Relaxed structures: Cu4O3

In Cu4O3, every Cu atom was replaced by Ag or Au. Each began in the structure of Cu4O3, and the atoms and the lattice relaxed within its symmetry.

Cu4O3 (I41/amd), spin-polarized, relaxed in BEEF-vdW (VASP) (doubtful):
{"group": "I4_1/amd", "origin": 2, "cell": {"a": 5.989, "c": 9.951}, "sites": [["Cu", "8c", 0, 0, 0], ["Cu", "8d", 0, 0, 0.5], ["O", "4b", 0, 0.25, 0.375], ["O", "8e", 0, 0.25, 0.1118]]}

Ag4O3 (I41/amd), relaxed in r2SCAN (our DFT code):
{"group": "I4_1/amd", "origin": 2, "cell": {"a": 6.469, "c": 10.802}, "sites": [["Ag", "8c", 0, 0, 0], ["Ag", "8d", 0, 0, 0.5], ["O", "4b", 0, 0.25, 0.375], ["O", "8e", 0, 0.25, 0.1195]]}

Ag4O3 (I41/amd), relaxed in PBEsol (our DFT code):
{"group": "I4_1/amd", "origin": 2, "cell": {"a": 6.453, "c": 10.632}, "sites": [["Ag", "8c", 0, 0, 0], ["Ag", "8d", 0, 0, 0.5], ["O", "4b", 0, 0.25, 0.375], ["O", "8e", 0, 0.25, 0.1187]]}

Ag4O3 (I41/amd), relaxed in BEEF-vdW (VASP):
{"group": "I4_1/amd", "origin": 2, "cell": {"a": 6.655, "c": 10.946}, "sites": [["Ag", "8c", 0, 0, 0], ["Ag", "8d", 0, 0, 0.5], ["O", "4b", 0, 0.25, 0.375], ["O", "8e", 0, 0.25, 0.1187]]}

Ag4O3 (I41/amd), relaxed in r2SCAN+D3(BJ)-ATM (our DFT code):
{"group": "I4_1/amd", "origin": 2, "cell": {"a": 6.428, "c": 10.828}, "sites": [["Ag", "8c", 0, 0, 0], ["Ag", "8d", 0, 0, 0.5], ["O", "4b", 0, 0.25, 0.375], ["O", "8e", 0, 0.25, 0.1197]]}

Ag4O3 (I41/amd), relaxed in HSE06 (our DFT code):
{"group": "I4_1/amd", "origin": 2, "cell": {"a": 6.59, "c": 10.572}, "sites": [["Ag", "8c", 0, 0, 0], ["Ag", "8d", 0, 0, 0.5], ["O", "4b", 0, 0.25, 0.375], ["O", "8e", 0, 0.25, 0.1199]]}

Au4O3 (I41/amd), unstable to distortion according to a learned potential, relaxed in PBEsol (our DFT code):
{"group": "I4_1/amd", "origin": 2, "cell": {"a": 6.74, "c": 9.956}, "sites": [["Au", "8c", 0, 0, 0], ["Au", "8d", 0, 0, 0.5], ["O", "4b", 0, 0.25, 0.375], ["O", "8e", 0, 0.25, 0.1128]]}

Au4O3 (I41/amd), unstable to distortion according to a learned potential, relaxed in BEEF-vdW (VASP):
{"group": "I4_1/amd", "origin": 2, "cell": {"a": 6.89, "c": 10.33}, "sites": [["Au", "8c", 0, 0, 0], ["Au", "8d", 0, 0, 0.5], ["O", "4b", 0, 0.25, 0.375], ["O", "8e", 0, 0.25, 0.1122]]}

Au4O3 (I41/amd), unstable to distortion according to a learned potential, relaxed in r2SCAN+D3(BJ)-ATM (our DFT code):
{"group": "I4_1/amd", "origin": 2, "cell": {"a": 6.77, "c": 9.995}, "sites": [["Au", "8c", 0, 0, 0], ["Au", "8d", 0, 0, 0.5], ["O", "4b", 0, 0.25, 0.375], ["O", "8e", 0, 0.25, 0.1128]]}

Au4O3 (I41/amd), unstable to distortion according to a learned potential, relaxed in HSE06 (our DFT code):
{"group": "I4_1/amd", "origin": 2, "cell": {"a": 6.815, "c": 9.93}, "sites": [["Au", "8c", 0, 0, 0], ["Au", "8d", 0, 0, 0.5], ["O", "4b", 0, 0.25, 0.375], ["O", "8e", 0, 0.25, 0.113]]}

Ag4O3 (I41/amd), held on the lattice of Cu4O3, relaxed in r2SCAN (our DFT code):
{"group": "I4_1/amd", "origin": 2, "cell": {"a": 5.803, "c": 9.845}, "sites": [["Ag", "8c", 0, 0, 0], ["Ag", "8d", 0, 0, 0.5], ["O", "4b", 0, 0.25, 0.375], ["O", "8e", 0, 0.25, 0.1209]]}

Ag4O3 (I41/amd), held on the lattice of Cu4O3, relaxed in PBEsol (our DFT code):
{"group": "I4_1/amd", "origin": 2, "cell": {"a": 5.814, "c": 9.722}, "sites": [["Ag", "8c", 0, 0, 0], ["Ag", "8d", 0, 0, 0.5], ["O", "4b", 0, 0.25, 0.375], ["O", "8e", 0, 0.25, 0.1205]]}

Ag4O3 (I41/amd), held on the lattice of Cu4O3, relaxed in BEEF-vdW (VASP):
{"group": "I4_1/amd", "origin": 2, "cell": {"a": 5.989, "c": 9.951}, "sites": [["Ag", "8c", 0, 0, 0], ["Ag", "8d", 0, 0, 0.5], ["O", "4b", 0, 0.25, 0.375], ["O", "8e", 0, 0.25, 0.1205]]}

Ag4O3 (I41/amd), held on the lattice of Cu4O3, relaxed in r2SCAN+D3(BJ)-ATM (our DFT code):
{"group": "I4_1/amd", "origin": 2, "cell": {"a": 5.777, "c": 9.843}, "sites": [["Ag", "8c", 0, 0, 0], ["Ag", "8d", 0, 0, 0.5], ["O", "4b", 0, 0.25, 0.375], ["O", "8e", 0, 0.25, 0.1209]]}

Ag4O3 (I41/amd), held on the lattice of Cu4O3, relaxed in HSE06 (our DFT code):
{"group": "I4_1/amd", "origin": 2, "cell": {"a": 5.84, "c": 9.865}, "sites": [["Ag", "8c", 0, 0, 0], ["Ag", "8d", 0, 0, 0.5], ["O", "4b", 0, 0.25, 0.375], ["O", "8e", 0, 0.25, 0.1212]]}
